Relaxed structures: AlBN2

In AlBN2, every Al atom was replaced by Sc or Ga. Each began in the structure of AlBN2, and the atoms and the lattice relaxed within its symmetry.

AlBN2 (P-62m), unstable to distortion according to a learned potential, relaxed in r2SCAN+rVV10 (VASP):
{"group": "P-62m", "cell": {"a": 4.871, "c": 6.466}, "sites": [["Al", "1b", 0, 0, 0.5], ["Al", "2c", "1/3", "2/3", 0], ["B", "1a", 0, 0, 0], ["B", "2d", "1/3", "2/3", 0.5], ["N", "3f", 0, 0.7086, 0], ["N", "3g", 0, 0.3815, 0.5]]}

ScBN2 (P-62m), unstable to distortion according to a learned potential, relaxed in r2SCAN+rVV10 (VASP):
{"group": "P-62m", "cell": {"a": 5.244, "c": 5.402}, "sites": [["B", "1a", 0, 0, 0], ["B", "2d", "1/3", "2/3", 0.5], ["N", "3f", 0, 0.7328, 0], ["N", "3g", 0, 0.4264, 0.5], ["Sc", "1b", 0, 0, 0.5], ["Sc", "2c", "1/3", "2/3", 0]]}

GaBN2 (P-62m), unstable to distortion according to a learned potential, relaxed in rev-vdW-DF2 (VASP):
{"group": "P-62m", "cell": {"a": 4.947, "c": 6.51}, "sites": [["B", "1a", 0, 0, 0], ["B", "2d", "1/3", "2/3", 0.5], ["Ga", "1b", 0, 0, 0.5], ["Ga", "2c", "1/3", "2/3", 0], ["N", "3f", 0, 0.7146, 0], ["N", "3g", 0, 0.3887, 0.5]]}

ScBN2 (P-62m), held on the lattice of AlBN2, relaxed in r2SCAN+rVV10 (VASP):
{"group": "P-62m", "cell": {"a": 4.871, "c": 6.466}, "sites": [["B", "1a", 0, 0, 0], ["B", "2d", "1/3", "2/3", 0.5], ["N", "3f", 0, 0.7282, 0], ["N", "3g", 0, 0.4227, 0.5], ["Sc", "1b", 0, 0, 0.5], ["Sc", "2c", "1/3", "2/3", 0]]}
